Relaxed structures: Ca2SnO4

In Ca2SnO4, one O atom in 32 (5-fold site) was replaced by H or C. All runs used one cell of 56 atoms, in which the atoms and the lattice relaxed.

H substituting for O (5-fold site) in Ca2SnO4 (Pbam), 1 in 32, relaxed in r2SCAN:
56
Lattice="-5.7546 -0.0055 -6.5701 5.7546 0.0055 -6.5701 -0.0094 -9.6999 0" pbc="T T T"
Sn -0.027 -9.666 -11.498
O -0.799 -7.797 -11.498
H 0.74 -1.83 -11.498
O 1.323 -9.301 -9.891
Ca -2.484 -7.934 -9.85
Ca 0.392 -6.59 -9.857
O 1.549 -4.344 -9.879
O -1.281 -0.501 -9.87
O -1.577 -5.307 -9.836
Ca -0.455 -3.13 -9.797
Ca 2.518 -1.749 -9.804
O -0.783 -7.832 -8.225
O -3.677 -6.731 -8.198
O 2.078 -6.725 -8.228
Sn -2.898 -4.849 -8.203
Sn 2.857 -4.844 -8.223
O -2.098 -2.966 -8.206
O 3.657 -2.961 -8.219
O 0.785 -1.896 -8.225
Sn 0.01 -0.01 -8.21
O 1.314 -9.248 -6.579
Ca -2.475 -7.945 -6.566
Ca 3.271 -7.928 -6.575
Ca -5.363 -6.595 -6.568
Ca 0.396 -6.604 -6.571
O -1.583 -5.3 -6.562
O 4.177 -5.301 -6.589
O 1.569 -4.372 -6.573
Ca -0.406 -3.091 -6.555
Ca 5.3 -3.124 -6.628
Ca -3.237 -1.755 -6.621
Ca 2.463 -1.76 -6.558
O -1.296 -0.473 -6.575
O 4.473 -0.495 -6.555
O -4.432 -9.307 -6.534
O -4.206 -4.35 -6.547
Sn 0.002 -9.697 -4.928
O -0.79 -7.821 -4.928
O -3.675 -6.728 -4.928
O 2.085 -6.725 -4.928
Sn -2.888 -4.848 -4.928
Sn 2.875 -4.846 -4.928
O 3.707 -2.965 -4.928
O -2.152 -2.936 -4.928
O 0.783 -1.887 -4.928
O 1.314 -9.248 -3.276
Ca -2.475 -7.945 -3.289
Ca 0.396 -6.604 -3.284
O -1.583 -5.3 -3.293
O 1.569 -4.372 -3.282
Ca -0.406 -3.091 -3.3
Ca 2.463 -1.76 -3.297
O -1.296 -0.473 -3.28
O -0.783 -7.832 -1.63
O 0.785 -1.896 -1.63
Sn 0.01 -0.01 -1.645

H substituting for O (5-fold site) in Ca2SnO4 (Pbam), 1 in 32, relaxed in PBEsol:
56
Lattice="-5.7379 -0.006 -6.5655 5.7379 0.006 -6.5655 -0.0101 -9.6506 0" pbc="T T T"
Sn -0.025 -9.62 -11.49
O -0.799 -7.744 -11.49
H 0.737 -1.833 -11.49
O 1.331 -9.256 -9.887
Ca 0.395 -6.557 -9.851
O 1.531 -4.318 -9.874
O -1.287 -0.5 -9.867
Ca -2.472 -7.892 -9.844
O -1.562 -5.281 -9.83
Ca -0.46 -3.113 -9.789
Ca 2.505 -1.742 -9.797
O -0.785 -7.775 -8.22
O -3.671 -6.714 -8.191
O 2.067 -6.708 -8.223
Sn -2.891 -4.825 -8.196
Sn 2.847 -4.819 -8.218
O -2.088 -2.933 -8.201
O 3.65 -2.927 -8.213
O 0.786 -1.904 -8.219
Sn 0.01 -0.01 -8.205
O 1.323 -9.201 -6.576
Ca -2.464 -7.905 -6.561
Ca 3.266 -7.886 -6.57
Ca -5.343 -6.562 -6.563
Ca 0.399 -6.572 -6.567
O -1.566 -5.273 -6.559
O 4.176 -5.275 -6.584
O 1.552 -4.349 -6.568
Ca -0.409 -3.073 -6.551
Ca 5.278 -3.107 -6.625
Ca 2.451 -1.752 -6.553
Ca -3.233 -1.748 -6.617
O -1.304 -0.471 -6.573
O -4.407 -9.262 -6.527
O -4.207 -4.324 -6.54
O 4.45 -0.494 -6.546
Sn 0.001 -9.648 -4.924
O -0.792 -7.763 -4.924
O -3.668 -6.711 -4.924
O 2.075 -6.708 -4.924
Sn -2.879 -4.824 -4.924
Sn 2.866 -4.82 -4.924
O -2.145 -2.903 -4.924
O 3.702 -2.932 -4.924
O 0.785 -1.896 -4.924
O 1.323 -9.201 -3.273
Ca -2.464 -7.905 -3.287
Ca 0.399 -6.572 -3.282
O -1.566 -5.273 -3.29
O 1.552 -4.349 -3.28
Ca -0.409 -3.073 -3.298
Ca 2.451 -1.752 -3.295
O -1.304 -0.471 -3.275
O -0.785 -7.775 -1.628
O 0.786 -1.904 -1.629
Sn 0.01 -0.01 -1.643

C substituting for O (5-fold site) in Ca2SnO4 (Pbam), 1 in 32, spin-polarized, relaxed in r2SCAN:
56
Lattice="-5.7509 0.0032 -6.5568 5.7509 -0.0032 -6.5568 0.0054 -9.7712 0" pbc="T T T"
Sn -0.038 -9.705 -11.474
O -0.791 -7.857 -11.474
C 0.725 -1.893 -11.474
O 1.31 -9.249 -9.785
Ca -2.479 -7.991 -9.82
Ca 0.42 -6.691 -9.822
O -1.564 -5.371 -9.827
O 1.571 -4.456 -9.815
Ca -0.415 -3.236 -9.763
Ca 2.532 -1.762 -9.771
O -1.368 -0.402 -9.774
Sn 0.002 -9.762 -8.192
O -0.775 -7.875 -8.173
O -3.65 -6.767 -8.205
O 2.101 -6.77 -8.187
Sn -2.874 -4.9 -8.192
Sn 2.877 -4.904 -8.2
O -2.092 -3.02 -8.189
O 3.658 -3.024 -8.203
O 0.779 -1.879 -8.201
O -4.441 -9.246 -6.607
Ca -2.462 -7.989 -6.556
Ca 3.272 -7.995 -6.572
Ca -5.331 -6.688 -6.57
Ca 0.403 -6.66 -6.551
O 4.187 -5.374 -6.565
O -1.561 -5.343 -6.551
O -4.18 -4.452 -6.577
O 1.581 -4.41 -6.556
Ca 5.336 -3.239 -6.629
Ca -3.219 -1.759 -6.621
O 4.383 -0.405 -6.618
O 1.306 -9.301 -6.548
Ca -0.385 -3.107 -6.541
Ca 2.487 -1.769 -6.55
O -1.296 -0.473 -6.548
Sn 0.015 -9.765 -4.918
O -0.775 -7.891 -4.918
O -3.647 -6.76 -4.918
O 2.098 -6.76 -4.918
Sn -2.881 -4.877 -4.918
Sn 2.881 -4.892 -4.918
O -2.102 -2.997 -4.918
O 3.691 -3.023 -4.918
O 0.793 -1.879 -4.918
O 1.306 -9.301 -3.287
Ca -2.462 -7.989 -3.279
Ca 0.403 -6.66 -3.284
O -1.561 -5.343 -3.284
O 1.581 -4.41 -3.28
Ca -0.385 -3.107 -3.294
Ca 2.487 -1.769 -3.286
O -1.296 -0.473 -3.288
O -0.775 -7.875 -1.662
Sn 0.002 -9.762 -1.643
O 0.779 -1.879 -1.635

C substituting for O (5-fold site) in Ca2SnO4 (Pbam), 1 in 32, spin-polarized, relaxed in PBEsol:
56
Lattice="-5.735 0.0022 -6.5539 5.735 -0.0022 -6.5539 0.0037 -9.7177 0" pbc="T T T"
Sn -0.04 -9.657 -11.469
O -0.794 -7.8 -11.469
C 0.725 -1.897 -11.469
O 1.318 -9.201 -9.779
Ca -2.468 -7.948 -9.815
Ca 0.422 -6.656 -9.819
O -1.55 -5.344 -9.822
O 1.554 -4.428 -9.812
Ca -0.42 -3.214 -9.758
Ca 2.519 -1.751 -9.767
O -1.377 -0.403 -9.765
Sn 0 -9.71 -8.189
O -0.777 -7.815 -8.17
O -3.645 -6.747 -8.201
O 2.09 -6.749 -8.184
Sn -2.867 -4.874 -8.188
Sn 2.868 -4.876 -8.197
O -2.084 -2.987 -8.185
O 3.651 -2.99 -8.2
O 0.781 -1.887 -8.195
O -4.417 -9.199 -6.606
Ca 3.267 -7.95 -6.569
Ca -2.451 -7.946 -6.553
Ca -5.313 -6.654 -6.566
O 4.185 -5.347 -6.562
O -4.181 -4.426 -6.573
O 1.567 -4.383 -6.552
Ca 5.315 -3.216 -6.627
Ca -3.216 -1.749 -6.617
O 4.358 -0.405 -6.62
O 1.313 -9.249 -6.545
Ca 0.405 -6.623 -6.548
O -1.547 -5.314 -6.547
Ca -0.39 -3.089 -6.538
Ca 2.474 -1.76 -6.547
O -1.303 -0.472 -6.544
Sn 0.014 -9.712 -4.915
O -0.777 -7.831 -4.915
O -3.641 -6.74 -4.915
O 2.088 -6.739 -4.915
Sn 2.873 -4.864 -4.915
Sn -2.876 -4.849 -4.915
O -2.096 -2.961 -4.915
O 3.688 -2.987 -4.915
O 0.794 -1.886 -4.915
O 1.313 -9.249 -3.286
Ca -2.451 -7.946 -3.278
Ca 0.405 -6.623 -3.283
O -1.547 -5.314 -3.284
O 1.567 -4.383 -3.279
Ca -0.39 -3.089 -3.293
Ca 2.474 -1.76 -3.283
O -1.303 -0.472 -3.287
O -0.777 -7.815 -1.66
Sn 0 -9.71 -1.642
O 0.781 -1.887 -1.636
